Relaxed structures: RuFe2

Films of RuFe2 with (001) faces were cut to different thicknesses. Each has the bulk's composition, and bare surfaces. Indices refer to the conventional cell of the ordered crystal (Fmmm). On the cubic axes of the simpler crystal in which Fe and Ru aren't told apart, (001) is of the type {110}. The in-plane lattice was held at the bulk's, and all atoms relaxed.

The (001) surface of RuFe2 (Fmmm), 6.2 Å film, spin-polarized, relaxed in PBE (VASP):
3
Lattice="2.5757 0 0 -0.9837 2.3805 0 0 0 17.2536" pbc="T T F"
Fe 0 0 6.529
Ru 0.796 1.19 8.627
Fe 0 0 10.724

The (001) surface of RuFe2 (Fmmm), 12.4 Å film, spin-polarized, relaxed in PBE (VASP):
6
Lattice="2.5757 0 0 -0.9837 2.3805 0 0 0 23.4754" pbc="T T F"
Fe 0 0 6.536
Ru 0.796 1.19 8.625
Fe 0 0 10.754
Fe 0.796 1.19 12.721
Ru 0 0 14.851
Fe 0.796 1.19 16.94

The (001) surface of RuFe2 (Fmmm), 18.7 Å film, spin-polarized, relaxed in PBE (VASP):
9
Lattice="2.5757 0 0 -0.9837 2.3805 0 0 0 29.6972" pbc="T T F"
Fe 0 0 6.533
Ru 0.796 1.19 8.621
Fe 0 0 10.752
Fe 0.796 1.19 12.719
Ru 0 0 14.849
Fe 0.796 1.19 16.978
Fe 0 0 18.945
Ru 0.796 1.19 21.076
Fe 0 0 23.164
